Computed properties of CaSc4Pd5 (P4/mmm)

The starting structure is a calculated one from the Alexandria database (agm003647314).

We optimised the atoms and lattice with plane-wave r2SCAN in our DFT code, keeping the symmetry. We then ran the hybrid HSE06 (our DFT code) on the result. For comparison we relaxed it with PBEsol (our DFT code) and the machine-learned potential PET-MAD-S 1.6.

Computing times, on virtual CPUs of a shared AMD EPYC server
Method | k-points | One run
r2SCAN (our DFT code) | 9×9×2 | 51 s on 1 CPU
r2SCAN (VASP) | 9×9×2 | not given
PBEsol (our DFT code) | 9×9×2 | 33 s on 1 CPU
r2SCAN+D3(BJ)-ATM (our DFT code) | 9×9×2 | 39 s on 1 CPU
HSE06 (our DFT code) | 9×9×2 | 49 s on 6 CPUs
HSE12s (our DFT code) | 9×9×2 | 57 s on 6 CPUs
PET-MAD-S 1.6 | n/a | under 1 s on 1 CPU
One run is the wall time to compute the 10-atom cell from scratch, at fixed geometry with those k-points, plus any analysis of its bands, orbitals and charges, which differs between methods.

HSE06 tends to make a metal's bands too wide and its moments too large, so a GGA is often nearer to measurement. The density of states is a broadened average over interpolated bands, and can be 20% or more from the value at the Fermi level itself.

Tetragonal, P4/mmm (No. 123), with a = 3.337 Å, c = 16.754 Å
Ca 1a (0, 0, 0)
Sc 2g (0, 0, 0.2103), 2g (0, 0, 0.4040)
Pd 1d (1/2, 1/2, 1/2), 2h (1/2, 1/2, 0.1251), 2h (1/2, 1/2, 0.3112)

At 0 K, PBEsol finds no imaginary vibration at the zone centre.

Property | Method and value
Formation energy (eV/atom) | r2SCAN gives −0.897, PBEsol gives −0.859, PET-MAD-S 1.6 gives −0.894
Volume per atom (Å³) | r2SCAN gives 18.66, PBEsol gives 18.18, PET-MAD-S 1.6 gives 18.68
Bulk modulus (GPa) | PBEsol gives 102, PET-MAD-S 1.6 gives 86
Density of states at E_F (states/eV per atom) | r2SCAN gives 0.54, HSE06 gives 0.44, PBEsol gives 0.57

It has no band gap in r2SCAN. It has none in HSE06 or HSE12s either.